MnZnTiO4 (P4122)

The starting structure is that of Zn2TiO4 (P4122), with the Zn on one of its sites replaced by Mn.

VASP relaxed the atoms and the lattice in PBE+U, with PBE PAW potentials (O, Ti_pv, Mn_pv, Zn), a 520 eV cutoff, Gaussian smearing of 0.05 eV, U = 3.9 eV on Mn d and 4×4×3 k-points along the computed cell's own vectors. r2SCAN was run once at that geometry, with no U, from the same starting spins. The spins are collinear and spin–orbit coupling is left out, so no moment has an orbital part. An atom's moment is the part within a sphere round it, so the atoms' moments needn't add up to the cell's. In a test, such moments on V to Ni lay typically 0.2 to 0.4 μB from measured ordered moments. In a test, a search of spin orders like the one below ended with antiparallel spins for three in four known antiferromagnets, and with parallel ones for seven in eight ferromagnets.

Computing times, on virtual CPUs of a shared Intel Xeon server
Method | k-points | Work | Runs | Total CPU time
PBE+U (VASP) | 4×4×3 | 1 cell of 28 atoms, relaxed | 6 | 3 h
r2SCAN (VASP) | 4×4×3 | 1 cell of 28 atoms, fixed geometry | 1 | 63 min
A total includes any relaxation, mostly from another method's geometry, and further runs for band edges, spin states, other properties or references, whose cells and meshes can differ.

The PBE+U formation energy is against the pure elements, each relaxed by the same method but with no U on Mn. It includes the fitted corrections of Wang et al. (2021) that the Materials Project uses: −0.687 eV for each O and −1.668 eV for each Mn. In a test on known compounds, such values lay typically 0.05 eV per atom from measured enthalpies, and over 0.18 in one case of ten. It doesn't show whether the crystal is stable against other compounds.

The crystal is tetragonal (P4122). Its 28-atom cell in fractional coordinates:
a, b, c = 6.149, 6.149, 8.576 Å; α, β, γ = 90°, 90°, 90°
O 0.9736 0.7281 0.2434
O 0.2719 0.9736 0.4934
O 0.7281 0.0264 0.9934
O 0.9736 0.2719 0.2566
O 0.0264 0.7281 0.7566
O 0.0264 0.2719 0.7434
O 0.7281 0.9736 0.5066
O 0.2719 0.0264 0.0066
O 0.5148 0.2691 0.2308
O 0.7309 0.5148 0.4808
O 0.2691 0.4852 0.9808
O 0.5148 0.7309 0.2692
O 0.4852 0.2691 0.7692
O 0.4852 0.7309 0.7308
O 0.2691 0.5148 0.5192
O 0.7309 0.4852 0.0192
Ti 0.5 0.2399 0
Ti 0.7601 0.5 0.25
Ti 0.2399 0.5 0.75
Ti 0.5 0.7601 0.5
Mn 0 0.2476 0
Mn 0.7524 0 0.25
Mn 0.2476 0 0.75
Mn 0 0.7524 0.5
Zn 0.2562 0.2562 0.375
Zn 0.7438 0.2562 0.625
Zn 0.2562 0.7438 0.125
Zn 0.7438 0.7438 0.875

Spin moments in μB, in the same order of atoms:
PBE+U: 0.00 0.00 0.00 0.00 0.00 0.00 0.00 0.00 −0.02 0.02 0.02 −0.02 −0.02 −0.02 0.02 0.02 0.00 0.00 0.00 0.00 4.57 −4.57 −4.57 4.57 0.00 0.00 0.00 0.00
r2SCAN: 0.00 0.00 0.00 0.00 0.00 0.00 0.00 0.00 −0.04 0.04 0.04 −0.04 −0.04 −0.04 0.04 0.04 0.00 0.00 0.00 0.00 4.47 −4.47 −4.47 4.47 0.00 0.00 0.00 0.00

Net spin moment of the 28-atom cell: PBE+U gives 0.00 μB, r2SCAN gives 0.00 μB
Formation energy: PBE+U gives −2.591 eV/atom
Volume: PBE+U gives 11.58 Å³ per atom

In PBE+U the state given has antiparallel spins that cancel, and a gap at the computed k-points. Its spins started with sizes of 5 μB on Mn. The crystal was first relaxed from a start with parallel spins, and two other patterns of signs were then tried at that geometry. The lower lay 28 meV per atom of Mn below the first state, so it was relaxed in its turn and is the one given. The first had parallel spins, with a net moment of 20.00 μB for this cell. An order that wasn't tried may lie lower. The relaxation kept the symmetry of the atoms and their starting spins. Any distortions of under 0.02 Å were then averaged out.